Computed properties of Ca3Ag3As2Sb (P-62m)

The starting structure is a calculated one from the Open Quantum Materials Database.

Method
Structure relaxed by r2SCAN in our DFT code. Relaxed separately: PBEsol (our DFT code) and the machine-learned potential PET-OMat-S.

Computing times, on virtual CPUs of a shared AMD EPYC server
Method | k-points | One run
r2SCAN (our DFT code) | 4×4×6 | 45 s on 1 CPU
r2SCAN (VASP) | 4×4×6 | not given
PBEsol (our DFT code) | 4×4×6 | 31 s on 1 CPU
r2SCAN+rVV10 (our DFT code) | 4×4×6 | 37 s on 1 CPU
HSE06 (our DFT code) | 2×2×4 | 72 s on 1 CPU
PET-OMat-S | n/a | under 1 s on 1 CPU
One run is the wall time to compute the 9-atom cell from scratch, at fixed geometry with those k-points, plus any analysis of its bands, orbitals and charges, which differs between methods. Semilocal runs correct the energies, forces and stresses of HSE06 (our DFT code) for a coarse k-mesh, and a single run's time leaves them out.

Structure
{"space_group": "P-62m (No. 189)", "abc_angstrom": [7.314, 7.314, 4.361], "angles": [90, 90, 120], "sites": [["Ca", "3f", 0, 0.429, 0], ["As", "2d", 0.3333, 0.6667, 0.5], ["Ag", "3g", 0, 0.7425, 0.5], ["Sb", "1a", 0, 0, 0]]}

Stability
At 0 K, PBEsol finds no imaginary vibration at the zone centre.

Properties
Property | r2SCAN | PBEsol | PET-OMat-S
Formation energy (eV/atom) | −0.877 | −0.789 | −0.751
Volume per atom (Å³) | 22.45 | 21.61 | 22.96
Bulk modulus (GPa) | n/a | 67 | 55
Shear modulus (GPa) | n/a | 39 | 32
Debye temperature from elasticity (K) | n/a | 302 | 273
Highest TO phonon at Γ (cm⁻¹) | n/a | 232 | 218

It has no band gap in r2SCAN.